Crystal record: TaMn3Pd12 (P4/mmm)

The starting structure is a calculated one from the Alexandria database (agm005908726).

VASP relaxed the cell in r2SCAN, with PBE PAW potentials (Mn_pv, Pd, Ta_pv), a 500 eV cutoff, Gaussian smearing of 0.1 eV. A copy was also relaxed with PBEsol (VASP) and the machine-learned potential SevenNet-0.

Computing times, on virtual CPUs of a shared Intel Xeon server
Method | k-points | One run
r2SCAN (VASP) | 8×8×2 | not given
r2SCAN (GPAW) | 8×8×2 | 22 min on 8 CPUs
PBEsol (VASP) | 8×8×2 | not given
v2-sregTM (VASP) | 8×8×2 | not given
SevenNet-0 | n/a | under 1 s on 1 CPU
PBEsol+DMFT (w2dynamics) | 10×10×2 | not given
One run is the wall time to compute the 16-atom cell from scratch, at fixed geometry with those k-points, plus any analysis of its bands, orbitals and charges, which differs between methods. DMFT's k-points and times are for primitive cells, which can have fewer atoms, and one run covers its bands and all the iterations of its loop.

The formation energy's elemental references include antiferromagnetic fcc Mn. The density of states is a broadened average over interpolated bands, and can be 20% or more from the value at the Fermi level itself. The spins were started parallel, and another order may lie lower.

The crystal is tetragonal (P4/mmm). Its primitive cell in extended XYZ format, in Å:
16
Lattice="3.9195 0 0 0 3.9195 0 0 0 15.6295" pbc="T T T"
Mn 0 0 7.815
Mn 0 0 3.97
Mn 0 0 11.659
Pd 1.96 1.96 0
Pd 1.96 1.96 7.815
Pd 1.96 1.96 3.901
Pd 1.96 1.96 11.728
Pd 0 1.96 1.919
Pd 0 1.96 13.71
Pd 1.96 0 1.919
Pd 1.96 0 13.71
Pd 0 1.96 5.875
Pd 0 1.96 9.755
Pd 1.96 0 5.875
Pd 1.96 0 9.755
Ta 0 0 0

Formation energy (eV/atom): r2SCAN gives −0.427, PBEsol gives −0.291, SevenNet-0 gives −0.302
Spin moment per atom (μB): r2SCAN gives 0.89, PBEsol gives 0.83
Volume per atom (Å³): r2SCAN gives 15.01, PBEsol gives 14.49, SevenNet-0 gives 15.43
Bulk modulus (GPa): SevenNet-0 gives 125
Density of states within 0.4 eV of E_F (states/eV per atom): r2SCAN gives 0.61, PBEsol gives 0.75

It has no band gap in r2SCAN, and the states at the Fermi level are mainly Pd d. Dynamical mean-field theory (PBEsol+DMFT in w2dynamics; U = 6 eV and J = 0.76 eV on Mn d; U = 5.1 eV and J = 0.7 eV on Pd d) describes the paramagnet at 600 K. Such results depend on U and J. The paramagnet is a bad metal, in which d electrons of Mn scatter too strongly to form quasiparticles, so it has no mass enhancement. It has unscreened d moments of up to 4.2 μB.

At 0 K, SevenNet-0 finds no imaginary vibration in a supercell of 64 atoms.